NaNdTa2O6 (Fm-3m)

NaNdTa2O6 was derived from KLaTa2O6 (Fm-3m; itself made from KLaNb2O6 by substitution) by replacing K by Na, then replacing La by Nd.

The geometry is from PBEsol (VASP, 520 eV cutoff) under symmetry constraints. Values from the machine-learned potential MACE-MPA-0 follow a separate relaxation.

Computing times, on virtual CPUs of a shared Intel Xeon server
Method | k-points | One run
PBEsol (VASP) | 7×7×7 | 4.7 min on 1 CPU
MACE-MPA-0 | n/a | 1.2 s on 1 CPU
One run is the wall time to compute the 10-atom cell from scratch, at fixed geometry with those k-points, plus any analysis of its bands, orbitals and charges, which differs between methods.

A machine-learned potential finds that this structure, once disturbed, distorts and gains at least 46 meV per atom. PBEsol often misses the gap of magnetic compounds like this one. PBEsol: Without U the 4f levels lie too near the Fermi level. The density of states is a broadened average over interpolated bands, and can be 20% or more from the value at the Fermi level itself. The spins were started parallel, and another order may lie lower.

{"space_group": "Fm-3m (No. 225)", "abc_angstrom": [7.964, 7.964, 7.964], "angles": [90, 90, 90], "sites": [["O", "24d", 0, 0.25, 0.25], ["Na", "4a", 0, 0, 0], ["Nd", "4b", 0, 0, 0.5], ["Ta", "8c", 0.25, 0.25, 0.25]]}

At 0 K, MACE-MPA-0 finds it unstable, with imaginary vibration at the zone centre (down to 167i cm⁻¹).

Property | Method and value
Formation energy (eV/atom) | PBEsol gives −2.855, MACE-MPA-0 gives −2.821
Spin moment per atom (μB) | PBEsol gives 0.36
Volume per atom (Å³) | PBEsol gives 12.63, MACE-MPA-0 gives 12.94
Bulk modulus (GPa) | MACE-MPA-0 gives 204
Density of states at E_F (states/eV per atom) | PBEsol gives 0.92

It has no band gap in PBEsol, and the states at the Fermi level are mainly Nd f.